Relaxed structures: PdNiGe

Films of PdNiGe with (100) faces were cut to different thicknesses. Each has the bulk's composition, and bare surfaces. Indices refer to the conventional cell of the ordered crystal (Pmn21). The in-plane lattice was held at the bulk's, and all atoms relaxed.

The (100) surface of PdNiGe (Pmn21), 3.9 Å film, relaxed in PBEsol:
12
Lattice="5.413 0 0 0 7.4399 0 0 0 14.959" pbc="T T F"
Pd 5.189 0.685 6.137
Ge 2.633 0.557 6.371
Ni 2.397 3.12 6.578
Ge 0.041 3.283 6.61
Pd 1.447 5.696 6.688
Ni 4.105 5.259 6.86
Ni 1.308 1.539 8.099
Pd 3.966 1.976 8.271
Ge 5.372 7.003 8.349
Ni 3.016 6.84 8.381
Ge 2.78 4.277 8.588
Pd 0.224 4.405 8.822

The (100) surface of PdNiGe (Pmn21), 5.9 Å film, relaxed in PBEsol:
18
Lattice="5.413 0 0 0 7.4399 0 0 0 16.9179" pbc="T T F"
Ge 5.098 3.208 6.275
Ge 2.517 0.697 6.488
Pd 5.1 0.662 6.47
Pd 1.61 5.816 6.63
Ni 2.099 3.008 6.673
Ni 4.288 5.366 6.799
Ni 1.28 1.401 8.459
Pd 3.88 2.155 8.459
Pd 0.475 4.02 8.459
Ge 2.904 4.489 8.459
Ge 0.142 6.648 8.459
Ni 3.235 7.011 8.459
Ni 4.288 5.366 10.119
Ni 2.099 3.008 10.245
Pd 1.61 5.816 10.288
Ge 2.517 0.697 10.43
Pd 5.1 0.662 10.448
Ge 5.098 3.208 10.643

The (100) surface of PdNiGe (Pmn21), 7.8 Å film, relaxed in PBEsol:
24
Lattice="5.413 0 0 0 7.4399 0 0 0 18.8769" pbc="T T F"
Ge 5.144 3.425 6.178
Pd 0.01 0.899 6.385
Ge 2.732 0.599 6.587
Pd 1.61 5.787 6.58
Ni 1.992 2.844 6.727
Ni 4.278 5.582 6.719
Ge 2.949 4.416 8.272
Ge 0.121 6.688 8.334
Pd 3.933 2.07 8.396
Pd 0.447 4.089 8.484
Ni 1.305 1.375 8.643
Ni 3.096 6.866 8.631
Ni 2.317 3.146 10.246
Ni 4.108 5.095 10.234
Pd 4.966 0.369 10.393
Ge 5.292 2.968 10.543
Pd 1.48 5.79 10.48
Ge 2.464 0.696 10.605
Ni 3.421 6.564 12.15
Ni 1.135 1.862 12.158
Pd 3.803 2.067 12.297
Ge 2.681 4.319 12.29
Pd 5.403 4.619 12.492
Ge 0.269 7.145 12.699
